Relaxed structures: InGaBAs3

Films of InGaBAs3 with (11-20) faces were cut to different thicknesses. Each has the bulk's composition, and bare surfaces. Indices refer to the conventional cell of the ordered crystal (P3m1). The in-plane lattice was held at the bulk's, and all atoms relaxed.

InGaBAs3 (P3m1), relaxed in PBEsol (GPAW):
{"group": "P3m1", "cell": {"a": 3.895, "c": 9.774}, "sites": [["As", "1a", 0, 0, 0.224], ["As", "1b", "1/3", "2/3", 0.9503], ["As", "1c", "2/3", "1/3", 0.5641], ["B", "1a", 0, 0, 0.0132], ["Ga", "1c", "2/3", "1/3", 0.3159], ["In", "1b", "1/3", "2/3", 0.6826]]}

The (11-20) surface of InGaBAs3 (P3m1), 3.9 Å film, relaxed in PBEsol (GPAW):
12
Lattice="9.773 0 0 0 6.7473 0 0 0 14.945" pbc="T T F"
As 4.395 5.868 5.977
As 7.671 3.388 6.228
As 0.567 1.4 6.862
Ga 6.547 5.392 7.081
B 9.456 3.235 7.2
In 3.125 0.959 7.335
In 3.125 4.332 7.61
B 9.456 6.608 7.745
Ga 6.547 2.019 7.864
As 0.567 4.774 8.083
As 7.671 0.015 8.716
As 4.395 2.494 8.968

The (11-20) surface of InGaBAs3 (P3m1), 5.8 Å film, relaxed in PBEsol (GPAW):
18
Lattice="9.773 0 0 0 6.7473 0 0 0 16.8899" pbc="T T F"
As 4.181 5.362 5.969
As 7.733 3.345 6.251
In 3.225 0.871 6.713
Ga 6.508 5.365 6.767
As 0.606 1.444 7.189
B 9.319 3.269 7.556
As 7.458 0.139 8.445
As 4.397 2.385 8.445
Ga 6.879 2.571 8.445
As 0.619 4.833 8.445
In 3.287 4.759 8.445
B 9.503 6.727 8.445
B 9.319 3.269 9.334
As 0.606 1.444 9.701
Ga 6.508 5.365 10.123
In 3.225 0.871 10.177
As 7.733 3.345 10.639
As 4.181 5.362 10.921

The (11-20) surface of InGaBAs3 (P3m1), 7.8 Å film, relaxed in PBEsol (GPAW):
24
Lattice="9.773 0 0 0 6.7473 0 0 0 18.8348" pbc="T T F"
As 4.239 5.529 5.862
As 7.751 3.33 6.21
In 2.999 0.872 6.797
As 0.369 1.261 6.806
Ga 6.533 5.396 6.8
B 9.501 3.239 7.242
In 3.244 4.646 8.17
Ga 6.762 2.364 8.284
As 7.592 0.076 8.503
B 9.673 0.08 8.547
As 4.307 2.321 8.465
As 0.555 4.621 8.528
As 0.555 1.248 10.306
As 7.592 3.449 10.332
B 9.673 3.454 10.288
As 4.307 5.695 10.37
Ga 6.762 5.738 10.551
In 3.244 1.273 10.664
B 9.501 6.613 11.593
Ga 6.533 2.023 12.034
In 2.999 4.246 12.038
As 0.369 4.635 12.028
As 7.751 6.704 12.625
As 4.239 2.155 12.973
